Relaxed structures: Sc3Co2Si3

In Sc3Co2Si3, one Si atom in 18 (next to 3 Co, 5 Sc and 1 Si) was replaced by Zn or Sb. All runs used one cell of 48 atoms, in which the atoms and the lattice relaxed.

Sc3Co2Si3 (Cmcm), relaxed in r2SCAN:
{"group": "Cmcm", "cell": {"a": 3.91, "b": 9.901, "c": 12.766}, "sites": [["Co", "8f", 0, 0.2845, 0.5815], ["Sc", "4c", 0, 0.1427, 0.25], ["Sc", "8f", 0, 0.4192, 0.1126], ["Si", "4c", 0, 0.1644, 0.75], ["Si", "8f", 0, 0.114, 0.0411]]}

Sc3Co2Si3 (Cmcm), relaxed in HSE06:
{"group": "Cmcm", "cell": {"a": 3.911, "b": 9.869, "c": 12.706}, "sites": [["Co", "8f", 0, 0.2853, 0.5781], ["Sc", "4c", 0, 0.1422, 0.25], ["Sc", "8f", 0, 0.4183, 0.1128], ["Si", "4c", 0, 0.1634, 0.75], ["Si", "8f", 0, 0.1141, 0.0413]]}

Zn substituting for Si (next to 3 Co, 5 Sc and 1 Si) in Sc3Co2Si3 (Cmcm), 1 in 18, relaxed in r2SCAN:
48
Lattice="5.8842 4.9482 0.0074 -5.8842 4.9482 0.0074 0 0.019 12.7842" pbc="T T T"
Si 0.015 1.115 0.519
Si -1.976 6.063 0.526
Zn 1.961 6.076 0.502
Co 1.961 2.13 1.046
Co -1.868 2.15 1.128
Co -0.094 7.099 1.136
Sc -3.923 4.117 1.434
Sc -0.017 4.125 1.449
Sc 3.94 4.125 1.449
Sc -0.031 1.414 3.195
Si -1.969 3.335 3.235
Si 1.961 3.3 3.205
Sc -1.931 6.362 3.202
Sc 1.961 6.367 3.189
Si 0.008 8.283 3.243
Sc -3.923 4.171 4.966
Sc 0.008 4.159 4.959
Sc 3.915 4.159 4.959
Co -1.959 2.145 5.372
Co 1.961 2.142 5.369
Co -0.002 7.093 5.379
Si 0 1.142 5.867
Si -1.962 6.09 5.875
Si 1.961 6.091 5.867
Si -1.962 3.832 6.925
Si 1.961 3.833 6.924
Si 0.001 8.78 6.932
Co 0 2.831 7.427
Co -1.962 7.779 7.434
Co 1.961 7.776 7.427
Sc -3.923 5.765 7.844
Sc -0.003 5.759 7.838
Sc 3.926 5.759 7.838
Si -0.003 1.655 9.581
Sc -1.981 3.556 9.598
Sc 1.961 3.564 9.594
Si -1.958 6.603 9.588
Si 1.961 6.582 9.583
Sc 0.019 8.504 9.605
Sc -3.923 5.755 11.34
Sc -0.003 5.778 11.362
Sc 3.926 5.778 11.362
Co 1.961 7.898 11.604
Co 0.003 2.816 11.735
Co -1.964 7.764 11.742
Si 1.961 3.812 12.25
Si -1.958 3.793 12.282
Si -0.003 8.741 12.29

Zn substituting for Si (next to 3 Co, 5 Sc and 1 Si) in Sc3Co2Si3 (Cmcm), 1 in 18, relaxed in PBEsol:
48
Lattice="5.8483 4.9139 0.0074 -5.8483 4.9139 0.0074 0 0.0192 12.7028" pbc="T T T"
Si 0.014 1.105 0.515
Si -1.964 6.019 0.522
Zn 1.949 6.033 0.495
Co -1.861 2.138 1.136
Co 1.949 2.119 1.056
Co -0.088 7.052 1.144
Sc -3.899 4.099 1.431
Sc -0.019 4.11 1.446
Sc 3.918 4.11 1.446
Sc -0.026 1.404 3.174
Si -1.957 3.315 3.219
Si 1.949 3.283 3.187
Sc -1.924 6.318 3.181
Sc 1.949 6.322 3.165
Si 0.008 8.229 3.227
Sc 0.008 4.143 4.922
Sc 3.891 4.143 4.922
Sc -3.899 4.155 4.931
Co -1.947 2.135 5.325
Co 1.949 2.133 5.32
Co -0.002 7.049 5.333
Si 0 1.134 5.828
Si -1.95 6.048 5.836
Si 1.949 6.049 5.827
Si -1.95 3.807 6.883
Si 1.949 3.808 6.882
Si 0.001 8.721 6.89
Co 0 2.807 7.394
Co -1.95 7.721 7.402
Co 1.949 7.717 7.394
Sc -3.899 5.712 7.799
Sc -0.003 5.707 7.792
Sc 3.902 5.707 7.792
Si -0.002 1.64 9.519
Sc -1.965 3.533 9.536
Sc 1.949 3.541 9.534
Si 1.949 6.535 9.517
Si -1.948 6.554 9.526
Sc 0.015 8.447 9.544
Sc -3.899 5.701 11.262
Sc -0.004 5.726 11.283
Sc 3.903 5.726 11.283
Co 1.949 7.833 11.518
Co 0.004 2.795 11.645
Co -1.953 7.709 11.653
Si -1.946 3.768 12.203
Si 1.949 3.789 12.174
Si -0.004 8.682 12.21

Zn substituting for Si (next to 3 Co, 5 Sc and 1 Si) in Sc3Co2Si3 (Cmcm), 1 in 18, relaxed in HSE06:
48
Lattice="5.8882 4.9357 0.0095 -5.8882 4.9357 0.0095 0 0.0246 12.7206" pbc="T T T"
Si 0.011 1.124 0.517
Si -1.974 6.06 0.527
Zn 1.963 6.067 0.506
Co 1.963 2.12 0.99
Co -1.854 2.158 1.088
Co -0.109 7.094 1.098
Sc -3.925 4.109 1.425
Sc -0.016 4.1 1.443
Sc 3.941 4.1 1.443
Sc -0.045 1.414 3.178
Si -1.973 3.349 3.217
Si 1.963 3.302 3.187
Sc -1.918 6.35 3.188
Sc 1.963 6.362 3.193
Si 0.011 8.285 3.227
Sc 0.006 4.141 4.934
Sc 3.919 4.141 4.934
Sc -3.925 4.164 4.943
Co -1.963 2.136 5.383
Co 1.963 2.131 5.38
Co 0 7.071 5.392
Si -0.002 1.144 5.833
Si -1.961 6.08 5.843
Si 1.963 6.083 5.849
Si -1.963 3.821 6.895
Si 1.963 3.821 6.891
Si 0 8.756 6.905
Co -0.001 2.832 7.353
Co -1.962 7.768 7.362
Co 1.963 7.771 7.363
Sc -3.925 5.761 7.806
Sc -0.004 5.751 7.805
Sc 3.929 5.751 7.805
Si -0.004 1.636 9.534
Sc 1.963 3.555 9.539
Si -1.959 6.572 9.543
Sc -1.991 3.543 9.553
Si 1.963 6.544 9.55
Sc 0.029 8.479 9.563
Sc -3.925 5.748 11.289
Sc -0.01 5.765 11.306
Sc 3.936 5.765 11.306
Co 1.963 7.905 11.587
Co 0.003 2.816 11.715
Co -1.965 7.752 11.724
Si -1.958 3.786 12.226
Si 1.963 3.796 12.176
Si -0.005 8.721 12.235

Sb substituting for Si (next to 3 Co, 5 Sc and 1 Si) in Sc3Co2Si3 (Cmcm), 1 in 18, relaxed in r2SCAN:
48
Lattice="5.9125 4.9372 0.0196 -5.9125 4.9372 0.0196 0 0.0505 12.8888" pbc="T T T"
Si 0.035 1.114 0.504
Si -2.005 6.051 0.523
Sb 1.971 6.168 0.517
Co 1.971 2.071 1.147
Co -1.777 2.156 1.253
Co -0.194 7.093 1.273
Sc -3.942 4.138 1.484
Sc -0.035 4.115 1.482
Sc 3.977 4.115 1.482
Sc 0.007 1.423 3.223
Sc -1.978 6.36 3.243
Si -1.968 3.332 3.313
Si 1.971 3.336 3.261
Sc 1.971 6.363 3.324
Si -0.003 8.269 3.333
Sc -3.942 4.177 5.025
Sc 0.004 4.173 5.027
Sc 3.938 4.173 5.027
Co -1.972 2.149 5.448
Co 1.971 2.153 5.428
Co 0.001 7.087 5.467
Si 0.003 1.161 5.917
Si -1.974 6.098 5.936
Si 1.971 6.087 5.961
Si -1.974 3.837 6.996
Si 1.971 3.834 6.992
Si 0.003 8.774 7.016
Co 0.002 2.845 7.482
Co -1.973 7.783 7.501
Co 1.971 7.771 7.479
Sc -3.942 5.772 7.919
Sc -0.024 5.756 7.903
Sc 3.966 5.756 7.903
Si 0 1.684 9.641
Si 1.971 6.577 9.599
Sc -2.004 3.577 9.683
Sc 1.971 3.574 9.672
Si -1.97 6.621 9.66
Sc 0.033 8.515 9.702
Sc -3.942 5.741 11.436
Sc -0.031 5.787 11.403
Sc 3.973 5.787 11.403
Co 1.971 7.979 11.497
Co -0.019 2.854 11.794
Co -1.951 7.791 11.814
Si 1.971 3.702 12.348
Si -1.991 3.79 12.405
Si 0.021 8.727 12.424

Sb substituting for Si (next to 3 Co, 5 Sc and 1 Si) in Sc3Co2Si3 (Cmcm), 1 in 18, relaxed in PBEsol:
48
Lattice="5.8763 4.9037 0.0194 -5.8763 4.9037 0.0194 0 0.0501 12.8004" pbc="T T T"
Si 0.035 1.102 0.5
Si -1.993 6.006 0.52
Sb 1.959 6.125 0.515
Co -1.774 2.146 1.248
Co 1.959 2.07 1.151
Co -0.185 7.05 1.268
Sc -3.918 4.122 1.481
Sc -0.034 4.1 1.476
Sc 3.952 4.1 1.476
Sc 0.01 1.414 3.202
Si 1.959 3.323 3.239
Sc -1.969 6.318 3.221
Si -1.957 3.318 3.291
Sc 1.959 6.323 3.303
Si -0.002 8.222 3.31
Sc -3.918 4.164 4.987
Sc 0.005 4.16 4.988
Sc 3.912 4.16 4.988
Co -1.96 2.14 5.393
Co 1.959 2.144 5.371
Co 0.001 7.044 5.413
Si 0.002 1.154 5.874
Si 1.959 6.047 5.922
Si -1.961 6.058 5.893
Si -1.961 3.812 6.949
Si 1.959 3.808 6.946
Si 0.002 8.716 6.969
Co 0.002 2.821 7.448
Co 1.959 7.719 7.445
Co -1.961 7.725 7.467
Sc -3.918 5.719 7.867
Sc -0.023 5.704 7.855
Sc 3.94 5.704 7.855
Si 1.959 6.526 9.534
Si 0.001 1.664 9.575
Sc 1.959 3.549 9.604
Sc -1.985 3.55 9.615
Si -1.96 6.568 9.594
Sc 0.026 8.454 9.635
Sc -0.028 5.727 11.321
Sc 3.946 5.727 11.321
Sc -3.918 5.697 11.353
Co 1.959 7.91 11.426
Co -0.023 2.829 11.7
Co -1.935 7.732 11.719
Si 1.959 3.682 12.261
Si -1.98 3.765 12.319
Si 0.021 8.669 12.338

Sb substituting for Si (next to 3 Co, 5 Sc and 1 Si) in Sc3Co2Si3 (Cmcm), 1 in 18, relaxed in HSE06:
48
Lattice="5.9105 4.9236 0.0217 -5.9105 4.9236 0.0217 0 0.0561 12.8292" pbc="T T T"
Si 0.037 1.116 0.496
Si -2.007 6.04 0.518
Sb 1.97 6.172 0.496
Co 1.97 2.055 1.108
Co -1.76 2.135 1.244
Co -0.21 7.058 1.266
Sc -3.94 4.126 1.483
Sc -0.041 4.119 1.481
Sc 3.981 4.119 1.481
Sc 0.005 1.429 3.204
Si 1.97 3.345 3.245
Sc -1.975 6.353 3.226
Si -1.97 3.333 3.302
Sc 1.97 6.346 3.291
Si 0 8.257 3.323
Sc -3.94 4.157 4.997
Sc -0.001 4.163 5.006
Sc 3.941 4.163 5.006
Co 1.97 2.146 5.446
Co -1.969 2.137 5.461
Co -0.001 7.06 5.482
Si 0.007 1.16 5.887
Si -1.977 6.084 5.909
Si 1.97 6.079 5.927
Si -1.977 3.827 6.97
Si 1.97 3.824 6.966
Si 0.007 8.75 6.991
Co 0.004 2.846 7.405
Co 1.97 7.748 7.411
Co -1.974 7.769 7.427
Sc -0.031 5.745 7.868
Sc 3.972 5.745 7.868
Sc -3.94 5.765 7.897
Si 1.97 6.536 9.544
Si -0.001 1.678 9.602
Sc -2.019 3.57 9.642
Sc 1.97 3.568 9.634
Si -1.969 6.601 9.624
Sc 0.049 8.494 9.663
Sc -0.029 5.785 11.347
Sc 3.97 5.785 11.347
Sc -3.94 5.716 11.382
Co 1.97 7.97 11.424
Co -0.007 2.86 11.789
Co -1.964 7.783 11.81
Si 1.97 3.699 12.304
Si -1.996 3.771 12.359
Si 0.025 8.694 12.381
